Relaxed structures: Cu8In

Films of Cu8In were cut with (100) or (110) faces. Each has the bulk's composition, and bare surfaces. Indices refer to the conventional cell of the ordered crystal (I4/mmm). On the cubic axes of the simpler crystal in which Cu and In aren't told apart, (100) is of the type {110} and (110) is of the type {100}. The in-plane lattice was held at the bulk's, and all atoms relaxed.

The (110) surface of Cu8In (I4/mmm), 11.0 Å film, relaxed in r2SCAN:
18
Lattice="3.7022 0 0 -1.8511 5.5147 0 0 0 22.3318" pbc="T T F"
Cu 0 0 6.546
Cu 1.851 1.912 6.607
Cu 0 3.603 6.607
In 1.851 0 8.399
Cu 0 1.919 8.417
Cu 1.851 3.595 8.417
Cu 0 0 10.327
Cu 1.851 1.878 10.288
Cu 0 3.637 10.288
Cu 1.851 0 12.005
Cu 0 1.878 12.044
Cu 1.851 3.637 12.044
In 0 0 13.933
Cu 1.851 1.919 13.915
Cu 0 3.595 13.915
Cu 0 1.912 15.725
Cu 1.851 3.603 15.725
Cu 1.851 0 15.786

The (110) surface of Cu8In (I4/mmm), 11.0 Å film, relaxed in PBEsol:
18
Lattice="3.6819 0 0 -1.841 5.4935 0 0 0 22.3318" pbc="T T F"
Cu 0 0 6.559
Cu 1.841 1.9 6.621
Cu 0 3.593 6.621
In 1.841 0 8.409
Cu 0 1.911 8.428
Cu 1.841 3.583 8.428
Cu 0 0 10.329
Cu 1.841 1.869 10.29
Cu 0 3.625 10.29
Cu 1.841 0 12.003
Cu 0 1.869 12.041
Cu 1.841 3.625 12.041
In 0 0 13.922
Cu 1.841 1.911 13.904
Cu 0 3.583 13.904
Cu 0 1.9 15.711
Cu 1.841 3.593 15.711
Cu 1.841 0 15.773
